Relaxed structures from a DFT study of W on B's site in BN (F-43m)

They can include metastable forms, forms that only their symmetry keeps from distorting, and reference structures, such as a clean host or a free molecule. Many lattices were held, and may come from another functional.

A supercell with the defect (31 B, 32 N and 1 W atoms, charge +1, net moment 2 μB), relaxed in r2SCAN:
64
Lattice="0 7.2267 0 -7.2267 0 0 0 0 7.2267" pbc="T T T"
B -3.613 0 0
W 0 0 0
B -5.361 1.866 0.02
B -3.613 3.613 0
B 0 3.613 0
B -1.866 5.361 0.02
N -2.711 0.902 0.902
N -4.487 2.74 0.908
N -0.902 2.711 0.902
N -6.325 4.515 0.902
N -2.74 4.487 0.908
N -4.516 6.325 0.902
N -6.147 1.08 1.08
N -1.08 6.147 1.08
B -3.604 1.815 1.816
B -5.411 3.622 1.816
B -1.816 3.604 1.816
B -3.623 5.411 1.816
B -5.361 0.019 1.866
B -7.207 1.866 1.866
B -0.019 5.361 1.866
B -1.866 7.207 1.866
N -4.487 0.908 2.74
N -0.902 0.902 2.712
N -6.319 2.74 2.74
N -2.71 2.71 2.711
N -4.517 4.516 2.711
N -0.908 4.487 2.74
N -6.325 6.325 2.712
N -2.74 6.318 2.74
B -3.613 0 3.614
B 0 0 3.614
B -5.411 1.815 3.623
B -1.816 1.815 3.604
B -3.613 3.613 3.614
B 0 3.613 3.614
B -5.411 5.411 3.604
B -1.816 5.411 3.623
N -6.325 0.902 4.516
N -2.74 0.908 4.487
N -4.517 2.71 4.517
N -0.908 2.74 4.487
N -6.319 4.487 4.487
N -2.71 4.516 4.517
N -4.487 6.318 4.487
N -0.902 6.325 4.516
B -1.866 0.019 5.361
B -3.623 1.815 5.411
B -0.019 1.866 5.361
B -5.411 3.604 5.411
B -1.816 3.622 5.411
B -7.207 5.361 5.361
B -3.604 5.411 5.411
B -5.361 7.207 5.361
N -1.08 1.08 6.147
N -6.147 6.147 6.147
N -4.516 0.902 6.325
N -6.325 2.711 6.325
N -2.74 2.74 6.319
N -4.487 4.487 6.319
N -0.902 4.515 6.325
N -2.711 6.325 6.325
B -1.866 1.866 7.208
B -5.361 5.361 7.208

A supercell with the defect (107 B, 108 N and 1 W atoms, charge +1, net moment 2 μB), relaxed in r2SCAN:
216
Lattice="0 10.84 0 -10.84 0 0 0 0 10.84" pbc="T T T"
B -7.216 0 0
B -3.624 0 0
B -5.42 1.811 0
B -8.965 1.875 0.02
B -7.204 3.636 0.002
B 0 3.625 0
B -9.029 5.42 0
B -5.42 5.42 0
B -1.811 5.42 0
B -3.635 7.205 0.002
B 0 7.216 0
B -5.42 9.029 0
B -1.874 8.966 0.02
N -6.32 0.906 0.906
N -2.716 0.902 0.902
N -4.521 2.715 0.905
N -0.902 2.716 0.902
N -8.087 2.753 0.911
N -9.934 4.52 0.906
N -6.314 4.526 0.905
N -2.715 4.52 0.906
N -8.125 6.319 0.905
N -4.526 6.314 0.905
N -0.906 6.32 0.906
N -9.938 8.124 0.902
N -6.32 8.125 0.905
N -2.753 8.087 0.911
N -8.124 9.938 0.902
N -4.52 9.934 0.906
N -9.756 1.084 1.085
N -1.083 9.757 1.083
B -5.42 0 1.811
B -7.202 1.82 1.82
B -3.622 1.813 1.813
B -9.02 3.638 1.82
B -5.417 3.619 1.811
B -1.813 3.622 1.813
B -7.221 5.423 1.811
B -3.619 5.417 1.811
B 0 5.42 1.811
B -9.027 7.218 1.813
B -5.423 7.221 1.811
B -1.82 7.202 1.82
B -7.218 9.027 1.813
B -3.638 9.02 1.82
B -8.965 0.019 1.875
B -10.821 1.875 1.875
B -0.02 8.966 1.874
B -1.874 10.82 1.874
N -4.521 0.905 2.715
N -0.902 0.902 2.716
N -6.315 2.717 2.717
N -2.712 2.711 2.712
N -8.123 4.525 2.717
N -4.517 4.517 2.713
N -0.905 4.52 2.715
N -9.935 6.319 2.715
N -6.323 6.323 2.713
N -2.717 6.315 2.717
N -8.129 8.128 2.712
N -4.525 8.123 2.717
N -9.938 9.938 2.716
N -6.32 9.935 2.715
N -8.087 0.911 2.754
N -9.93 2.753 2.754
N -0.911 8.087 2.753
N -2.753 9.929 2.753
B -7.204 0.002 3.636
B 0 0 3.624
B -9.02 1.82 3.638
B -5.417 1.811 3.619
B -1.813 1.813 3.622
B -10.838 3.636 3.636
B -7.221 3.619 3.619
B -3.616 3.616 3.616
B -9.029 5.423 3.619
B -5.42 5.42 3.616
B -1.811 5.417 3.619
B -7.224 7.224 3.616
B -3.619 7.221 3.619
B -0.002 7.205 3.635
B -9.027 9.027 3.622
B -5.423 9.029 3.619
B -1.82 9.02 3.638
B -3.635 10.838 3.635
N -9.934 0.906 4.52
N -6.314 0.905 4.526
N -2.715 0.905 4.521
N -8.123 2.717 4.525
N -4.517 2.713 4.517
N -0.905 2.715 4.521
N -9.935 4.526 4.526
N -6.321 4.519 4.519
N -2.713 4.517 4.517
N -8.127 6.323 4.517
N -4.519 6.321 4.519
N -0.905 6.314 4.526
N -9.935 8.125 4.521
N -6.323 8.127 4.517
N -2.717 8.123 4.525
N -8.125 9.935 4.521
N -4.526 9.935 4.526
N -0.906 9.934 4.52
B -9.029 0 5.42
B -5.42 0 5.42
B -1.811 0 5.42
B -7.221 1.811 5.423
B -3.619 1.811 5.417
B 0 1.811 5.42
B -9.029 3.619 5.423
B -5.42 3.616 5.42
B -1.811 3.619 5.417
B -7.224 5.42 5.42
B -3.616 5.42 5.42
B 0 5.42 5.42
B -9.029 7.221 5.417
B -5.42 7.224 5.42
B -1.811 7.221 5.423
B -7.221 9.029 5.417
B -3.619 9.029 5.423
B 0 9.029 5.42
N -8.125 0.905 6.32
N -4.526 0.905 6.314
N -0.906 0.906 6.32
N -9.935 2.715 6.32
N -6.323 2.713 6.323
N -2.717 2.717 6.315
N -8.127 4.517 6.323
N -4.519 4.519 6.321
N -0.905 4.526 6.314
N -9.935 6.314 6.314
N -6.321 6.321 6.321
N -2.713 6.323 6.323
N -8.123 8.123 6.315
N -4.517 8.127 6.323
N -0.905 8.125 6.32
N -9.934 9.934 6.32
N -6.314 9.935 6.314
N -2.715 9.935 6.32
B -3.636 0.002 7.204
B 0 0 7.216
B -9.027 1.813 7.218
B -5.423 1.811 7.221
B -1.82 1.82 7.202
B -7.224 3.616 7.224
B -3.619 3.619 7.221
B -0.002 3.636 7.204
B -9.029 5.417 7.221
B -5.42 5.42 7.224
B -1.811 5.423 7.221
B -10.838 7.204 7.204
B -7.221 7.221 7.221
B -3.616 7.224 7.224
B -9.02 9.02 7.202
B -5.417 9.029 7.221
B -1.813 9.027 7.218
B -7.204 10.838 7.204
N -9.938 0.902 8.124
N -6.32 0.905 8.125
N -2.754 0.911 8.087
N -8.129 2.711 8.129
N -4.525 2.717 8.123
N -0.911 2.753 8.087
N -9.935 4.52 8.125
N -6.323 4.517 8.127
N -2.717 4.525 8.123
N -8.123 6.315 8.123
N -4.517 6.323 8.127
N -0.905 6.319 8.125
N -9.93 8.086 8.087
N -6.315 8.123 8.123
N -2.712 8.128 8.129
N -8.087 9.929 8.087
N -4.521 9.935 8.125
N -0.902 9.938 8.124
B -5.42 0 9.029
B -1.875 0.019 8.965
B -7.218 1.813 9.027
B -3.638 1.82 9.02
B -0.02 1.875 8.965
B -9.027 3.622 9.027
B -5.423 3.619 9.029
B -1.82 3.638 9.02
B -7.221 5.417 9.029
B -3.619 5.423 9.029
B 0 5.42 9.029
B -9.02 7.202 9.02
B -5.417 7.221 9.029
B -1.813 7.218 9.027
B -10.821 8.965 8.965
B -7.202 9.02 9.02
B -3.622 9.027 9.027
B -8.965 10.82 8.965
N -1.085 1.084 9.756
N -9.756 9.755 9.756
N -8.124 0.902 9.938
N -4.52 0.906 9.934
N -9.938 2.716 9.938
N -6.32 2.715 9.935
N -2.754 2.753 9.93
N -8.125 4.52 9.935
N -4.526 4.526 9.935
N -0.906 4.52 9.934
N -9.934 6.32 9.934
N -6.314 6.314 9.935
N -2.715 6.319 9.935
N -8.087 8.086 9.93
N -4.521 8.125 9.935
N -0.902 8.124 9.938
N -6.32 9.934 9.934
N -2.716 9.938 9.938
W -10.839 0.001 10.839
B -1.875 1.875 10.821
B -3.636 3.636 10.838
B -7.204 7.204 10.838
B -8.965 8.965 10.821

A supercell with the defect (31 B, 32 N and 1 W atoms, charge +1, net moment 2 μB), relaxed in HSE06 with r2SCAN's correction to the forces for the k-mesh:
64
Lattice="0 7.1949 0 -7.1949 0 0 0 0 7.1949" pbc="T T T"
W 0 0.001 -0.001
B -5.336 1.859 0.017
B -1.857 5.338 0.018
N -2.7 0.897 0.899
N -4.468 2.727 0.905
N -0.899 2.698 0.899
N -6.298 4.495 0.899
N -2.729 4.466 0.905
N -4.497 6.296 0.899
N -6.119 1.076 1.077
N -1.078 6.117 1.078
B -3.588 1.808 1.807
B -5.386 3.607 1.807
B -1.807 3.589 1.807
B -3.605 5.388 1.807
B -5.336 0.019 1.857
B -7.175 1.859 1.857
B -0.018 5.338 1.857
B -1.857 7.177 1.857
N -4.468 0.903 2.729
N -0.899 0.897 2.7
N -6.291 2.727 2.729
N -2.699 2.697 2.699
N -4.497 4.496 2.699
N -0.905 4.466 2.729
N -6.298 6.296 2.7
N -2.729 6.289 2.729
B -7.194 0.001 3.596
B -3.597 0.001 3.597
B -5.386 1.808 3.605
B -1.807 1.808 3.588
B -7.194 3.598 3.597
B -3.596 3.598 3.596
B -5.386 5.388 3.588
B -1.807 5.388 3.605
N -6.298 0.897 4.497
N -2.729 0.903 4.468
N -4.497 2.698 4.497
N -0.905 2.727 4.468
N -6.291 4.466 4.468
N -2.699 4.496 4.497
N -4.468 6.29 4.468
N -0.899 6.296 4.497
B -1.857 0.019 5.336
B -0.017 1.859 5.336
B -7.175 5.338 5.336
B -5.336 7.177 5.336
B -3.605 1.808 5.386
B -5.386 3.59 5.386
B -1.807 3.607 5.386
B -3.588 5.388 5.386
N -1.077 1.076 6.119
N -6.119 6.118 6.119
N -4.497 0.897 6.298
N -6.298 2.698 6.298
N -2.729 2.727 6.291
N -4.468 4.466 6.291
N -0.899 4.495 6.298
N -2.7 6.296 6.298
B -3.596 0.001 7.194
B -1.857 1.859 7.175
B -7.194 3.598 7.194
B -3.597 3.598 7.194
B -5.336 5.338 7.175

A supercell with the defect (31 B, 32 N and 1 W atoms, charge +1, net moment 2 μB), relaxed in PBEsol with r2SCAN's correction to the forces for the k-mesh:
64
Lattice="0 7.2134 0 -7.2134 0 0 0 0 7.2134" pbc="T T T"
B -5.351 1.863 0.015
B -1.861 5.352 0.015
W -0.001 7.212 0.001
N -2.707 0.899 0.901
N -4.48 2.734 0.908
N -0.901 2.706 0.901
N -6.314 4.506 0.901
N -2.736 4.477 0.908
N -4.508 6.312 0.901
N -6.134 1.079 1.08
N -1.082 6.131 1.082
B -3.597 1.813 1.811
B -5.4 3.616 1.811
B -1.811 3.599 1.811
B -3.614 5.402 1.811
B -5.351 0.017 1.86
B -7.196 1.863 1.86
B -0.015 5.352 1.861
B -1.861 7.198 1.861
N -4.479 0.906 2.736
N -0.901 0.899 2.707
N -6.308 2.734 2.736
N -2.706 2.704 2.706
N -4.509 4.507 2.706
N -0.908 4.477 2.736
N -6.314 6.312 2.707
N -2.736 6.305 2.736
B -7.212 0.001 3.606
B -3.606 0.001 3.606
B -5.4 1.813 3.614
B -1.811 1.813 3.597
B -7.212 3.608 3.606
B -3.606 3.608 3.606
B -5.4 5.402 3.597
B -1.811 5.402 3.614
N -6.314 0.899 4.508
N -2.736 0.906 4.479
N -4.509 2.705 4.509
N -0.908 2.734 4.48
N -6.308 4.477 4.479
N -2.706 4.507 4.509
N -4.48 6.305 4.48
N -0.901 6.312 4.508
B -1.86 0.017 5.351
B -3.614 1.813 5.4
B -0.015 1.863 5.351
B -5.4 3.6 5.4
B -1.811 3.616 5.4
B -7.196 5.354 5.351
B -3.597 5.402 5.4
B -5.351 7.198 5.351
N -1.08 1.079 6.134
N -6.134 6.133 6.134
N -4.508 0.899 6.314
N -6.314 2.705 6.314
N -2.736 2.734 6.308
N -4.479 4.477 6.308
N -0.901 4.506 6.314
N -2.707 6.312 6.314
B -3.606 0.001 7.212
B -1.86 1.863 7.196
B -7.212 3.608 7.212
B -3.606 3.608 7.212
B -5.351 5.354 7.196
